Relaxed structures: Cd2SnGeO6

One point defect at a time was put into Cd2SnGeO6: Sn-on-Ge antisite; Cu interstitial. The perfect cell has 40 atoms. Its lattice was held, and the atoms relaxed.

Cd2SnGeO6 (R3), relaxed in PBE (VASP):
{"group": "R3", "cell": {"a": 5.388, "c": 15.19}, "sites": [["Cd", "3a", 0, 0, 0.367], ["Cd", "3a", 0, 0, 0.6321], ["Ge", "3a", 0, 0, 0.8425], ["O", "9b", 0.0049, 0.6167, 0.5741], ["O", "9b", 0.0252, 0.2977, 0.7601], ["Sn", "3a", 0, 0, 0.1559]]}

A neutral Sn-on-Ge antisite in Cd2SnGeO6 (R3), 40-atom cell, relaxed in PBE (VASP):
{"group": "R3", "cell": {"a": 10.776, "c": 15.19}, "sites": [["Cd", "3a", 0, 0, 0.3682], ["Cd", "3a", 0, 0, 0.6349], ["Cd", "9b", 0.0005, 0.5003, 0.6331], ["Cd", "9b", 0.0046, 0.5036, 0.3669], ["Ge", "9b", 0.1672, 0.3345, 0.4911], ["O", "9b", 0.0034, 0.6937, 0.4277], ["O", "9b", 0.0056, 0.1926, 0.4268], ["O", "9b", 0.0116, 0.3632, 0.2393], ["O", "9b", 0.0187, 0.8595, 0.2432], ["O", "9b", 0.02, 0.8235, 0.5743], ["O", "9b", 0.0305, 0.18, 0.0866], ["O", "9b", 0.1685, 0.0283, 0.7592], ["O", "9b", 0.1803, 0.6979, 0.5737], ["Sn", "3a", 0, 0, 0.1537], ["Sn", "3a", 0, 0, 0.8448], ["Sn", "9b", 0.1698, 0.3404, 0.1777]]}

A neutral Cu interstitial in Cd2SnGeO6 (R3), 40-atom cell, relaxed in PBE (VASP):
41
Lattice="-5.388 3.1108 -5.0633 5.388 3.1108 -5.0633 0 -6.2215 -5.0633" pbc="T T T"
Sn -0.006 0.058 -12.833
O 1.086 1.527 -11.673
O 0.627 -1.491 -11.509
O -1.656 0.278 -11.506
Cd -2.729 -1.559 -10.753
Cd 2.687 -1.679 -10.619
Cd -0.035 3.198 -10.573
Cu 2.097 0.855 -10.144
Cd -0.238 -0.016 -9.564
O -3.609 -2.763 -8.775
O -1.158 -1.782 -8.771
O -3.244 -0.092 -8.818
O 4.181 -1.593 -8.669
O -0.839 1.908 -8.666
O -0.655 4.536 -8.668
O 1.818 -2.786 -8.633
O 1.592 3.031 -8.606
O 1.878 -0.082 -8.478
Sn -0.008 -3.125 -7.7
Sn -2.661 1.589 -7.721
Ge -2.657 -1.493 -7.633
Sn 2.706 1.604 -7.546
Ge 2.675 -1.535 -7.364
Ge 0.024 3.166 -7.393
O -1.765 -2.823 -6.493
O -2.008 -0.036 -6.541
O 0.58 -4.689 -6.419
O 1.025 -1.797 -6.393
O -4.321 1.814 -6.427
O -1.612 2.9 -6.427
O 3.278 -0.032 -6.341
O 1.025 1.916 -6.322
O 3.838 2.848 -6.323
Cd 0.008 0.04 -5.549
Cd 0.039 -3.076 -4.486
Cd -2.685 1.596 -4.512
Cd 2.674 1.562 -4.396
O 1.521 -0.124 -3.602
O -0.678 1.372 -3.588
O -0.894 -1.289 -3.544
Ge 0.015 -0.012 -2.35
